Relaxed structures: ScCuO2

In ScCuO2, one Sc atom in 8 was replaced by Mn, Ta or W. All runs used one cell of 32 atoms, in which the atoms and the lattice relaxed.

Mn substituting for Sc in ScCuO2 (P63/mmc), 1 in 8, spin-polarized, relaxed in r2SCAN (VASP):
{"group": "P-3m1", "cell": {"a": 6.402, "c": 11.403}, "sites": [["Cu", "2d", "1/3", "2/3", 0.7505], ["Cu", "6i", 0.1626, 0.3252, 0.249], ["Mn", "1a", 0, 0, 0], ["O", "2d", "1/3", "2/3", 0.5901], ["O", "2d", "1/3", "2/3", 0.9109], ["O", "6i", 0.1627, 0.3255, 0.0892], ["O", "6i", 0.1666, 0.3332, 0.4096], ["Sc", "1b", 0, 0, 0.5], ["Sc", "3e", 0, 0.5, 0], ["Sc", "3f", 0, 0.5, 0.5]]}

Mn substituting for Sc in ScCuO2 (P63/mmc), 1 in 8, spin-polarized, relaxed in PBEsol (VASP):
{"group": "P-3m1", "cell": {"a": 6.363, "c": 11.329}, "sites": [["Cu", "2d", "1/3", "2/3", 0.7507], ["Cu", "6i", 0.1631, 0.3263, 0.2488], ["Mn", "1a", 0, 0, 0], ["O", "2d", "1/3", "2/3", 0.5903], ["O", "2d", "1/3", "2/3", 0.9112], ["O", "6i", 0.1616, 0.3232, 0.0888], ["O", "6i", 0.1667, 0.3334, 0.4095], ["Sc", "1b", 0, 0, 0.5], ["Sc", "3e", 0, 0.5, 0], ["Sc", "3f", 0, 0.5, 0.5]]}

Ta substituting for Sc in ScCuO2 (P63/mmc), 1 in 8, relaxed in r2SCAN (VASP):
{"group": "P3m1", "cell": {"a": 6.48, "c": 11.286}, "sites": [["Cu", "1a", 0, 0, 0.2468], ["Cu", "1c", "2/3", "1/3", 0.7487], ["Cu", "3d", 0.0863, 0.5432, 0.2525], ["Cu", "3d", 0.1853, 0.3706, 0.7532], ["O", "1a", 0, 0, 0.0831], ["O", "1a", 0, 0, 0.4089], ["O", "1c", "2/3", "1/3", 0.5908], ["O", "1c", "2/3", "1/3", 0.9077], ["O", "3d", 0.1689, 0.3378, 0.592], ["O", "3d", 0.1808, 0.3617, 0.918], ["O", "3d", 0.5064, 0.0128, 0.0846], ["O", "3d", 0.5066, 0.0132, 0.4125], ["Sc", "1b", "1/3", "2/3", 0.4884], ["Sc", "3d", 0.3333, 0.1667, 0.9915], ["Sc", "3d", 0.3347, 0.1673, 0.5014], ["Ta", "1b", "1/3", "2/3", 0.0392]]}

Ta substituting for Sc in ScCuO2 (P63/mmc), 1 in 8, relaxed in PBEsol (VASP):
{"group": "P3m1", "cell": {"a": 6.446, "c": 11.205}, "sites": [["Cu", "1a", 0, 0, 0.2469], ["Cu", "1c", "2/3", "1/3", 0.749], ["Cu", "3d", 0.0853, 0.5427, 0.2524], ["Cu", "3d", 0.1861, 0.3723, 0.753], ["O", "1a", 0, 0, 0.083], ["O", "1a", 0, 0, 0.4092], ["O", "1c", "2/3", "1/3", 0.5909], ["O", "1c", "2/3", "1/3", 0.9081], ["O", "3d", 0.1693, 0.3386, 0.5917], ["O", "3d", 0.1818, 0.3637, 0.9181], ["O", "3d", 0.5073, 0.0146, 0.0855], ["O", "3d", 0.5075, 0.0149, 0.4123], ["Sc", "1b", "1/3", "2/3", 0.4857], ["Sc", "3d", 0.3332, 0.1666, 0.9912], ["Sc", "3d", 0.3346, 0.1673, 0.5019], ["Ta", "1b", "1/3", "2/3", 0.0391]]}

W substituting for Sc in ScCuO2 (P63/mmc), 1 in 8, spin-polarized, relaxed in r2SCAN (VASP):
{"group": "P-3m1", "cell": {"a": 6.439, "c": 11.428}, "sites": [["Cu", "2d", "1/3", "2/3", 0.7501], ["Cu", "6i", 0.1653, 0.3306, 0.2507], ["O", "2d", "1/3", "2/3", 0.5897], ["O", "2d", "1/3", "2/3", 0.9107], ["O", "6i", 0.1666, 0.3332, 0.4106], ["O", "6i", 0.1674, 0.3347, 0.0903], ["Sc", "1b", 0, 0, 0.5], ["Sc", "3e", 0, 0.5, 0], ["Sc", "3f", 0, 0.5, 0.5], ["W", "1a", 0, 0, 0]]}

W substituting for Sc in ScCuO2 (P63/mmc), 1 in 8, spin-polarized, relaxed in PBEsol (VASP):
{"group": "P-3m1", "cell": {"a": 6.385, "c": 11.388}, "sites": [["Cu", "2d", "1/3", "2/3", 0.7505], ["Cu", "6i", 0.1652, 0.3303, 0.2511], ["O", "2d", "1/3", "2/3", 0.5902], ["O", "2d", "1/3", "2/3", 0.9112], ["O", "6i", 0.1657, 0.3314, 0.0911], ["O", "6i", 0.1667, 0.3333, 0.4107], ["Sc", "1b", 0, 0, 0.5], ["Sc", "3e", 0, 0.5, 0], ["Sc", "3f", 0, 0.5, 0.5], ["W", "1a", 0, 0, 0]]}
